Monoclinic AgMnSi3O8 from first principles

The starting structure is that of NaAlSi3O8 (Pc), with Al replaced by Mn, and Na replaced by Ag.

Method
VASP relaxed the atoms and the lattice in PBE+U, with PBE PAW potentials (O, Si, Mn_pv, Ag), a 520 eV cutoff, Gaussian smearing of 0.05 eV, U = 3.9 eV on Mn d and 4×5×3 k-points along the computed cell's own vectors. r2SCAN was run once at that geometry, with no U, from the same starting spins. The spins are collinear and spin–orbit coupling is left out, so no moment has an orbital part. An atom's moment is the part within a sphere round it, so the atoms' moments needn't add up to the cell's. In a test, such moments on V to Ni lay typically 0.2 to 0.4 μB from measured ordered moments. In a test, a search of spin orders like the one below ended with antiparallel spins for three in four known antiferromagnets, and with parallel ones for seven in eight ferromagnets.

Computing times, on virtual CPUs of a shared Intel Xeon server
Method | k-points | Work | Runs | Total CPU time
PBE+U (VASP) | 4×5×3 | 1 cell of 26 atoms, relaxed | 6 | 3.9 h
r2SCAN (VASP) | 4×5×3 | 1 cell of 26 atoms, fixed geometry | 1 | 1.8 h
A total includes any relaxation, mostly from another method's geometry, and further runs for band edges, spin states, other properties or references, whose cells and meshes can differ.

The PBE+U formation energy is against the pure elements, each relaxed by the same method but with no U on Mn. It includes the fitted corrections of Wang et al. (2021) that the Materials Project uses: −0.687 eV for each O and −1.668 eV for each Mn. In a test on known compounds, such values lay typically 0.05 eV per atom from measured enthalpies, and over 0.18 in one case of ten. It doesn't show whether the crystal is stable against other compounds.

Results
Net spin moment of the 26-atom cell: PBE+U gives 8.00 μB, r2SCAN gives 8.00 μB
Formation energy: PBE+U gives −2.602 eV/atom
Volume: PBE+U gives 14.42 Å³ per atom

In PBE+U the state given has parallel spins, and a gap at the computed k-points. Its spins started with sizes of 5 μB on Mn. The crystal was first relaxed from a start with parallel spins, and one other pattern of signs was then tried at that geometry. The first state is the one given. The other had antiparallel spins that cancel, and lay within 1 meV per atom of Mn of it, above or below. So small a difference leaves the true order open. The relaxation kept the symmetry of the atoms and their starting spins. Any distortions of under 0.02 Å were then averaged out.

Structure
The crystal is monoclinic (Pc). Its 26-atom cell in fractional coordinates:
a, b, c = 8.377, 4.998, 11.304 Å; α, β, γ = 90°, 127.61°, 90°
O 0.5341 0.6419 0.7076
O 0.0576 0.7822 0.2798
O 0.5175 0.0957 0.8274
O 0.9193 0.2848 0.2009
O 0.5175 0.9043 0.3274
O 0.9193 0.7152 0.7009
O 0.5341 0.3581 0.2076
O 0.0576 0.2178 0.7798
O 0.1177 0.5133 0.6101
O 0.8509 0.0186 0.3629
O 0.8509 0.9814 0.8629
O 0.1177 0.4867 0.1101
O 0.2417 0.1343 0.4869
O 0.745 0.6785 0.0021
O 0.745 0.3215 0.5021
O 0.2417 0.8657 0.9869
Si 0.0189 0.0606 0.3352
Si 0.6613 0.8483 0.8493
Si 0.9636 0.5594 0.146
Si 0.6613 0.1517 0.3493
Si 0.9636 0.4406 0.646
Si 0.0189 0.9394 0.8352
Mn 0.3497 0.3465 0.6578
Mn 0.3497 0.6535 0.1578
Ag 0.4964 0.1923 0.0079
Ag 0.4964 0.8077 0.5079

Spin moments in μB, in the same order of atoms:
PBE+U: −0.01 0.00 0.00 −0.01 0.00 −0.01 −0.01 0.00 0.00 0.00 0.00 0.00 −0.03 0.00 0.00 −0.03 0.01 0.01 0.00 0.01 0.00 0.01 3.91 3.91 −0.05 −0.05
r2SCAN: 0.02 0.00 0.03 0.00 0.03 0.00 0.02 0.00 0.04 0.00 0.00 0.04 0.00 0.00 0.00 0.00 0.01 0.01 0.00 0.01 0.00 0.01 3.73 3.73 −0.03 −0.03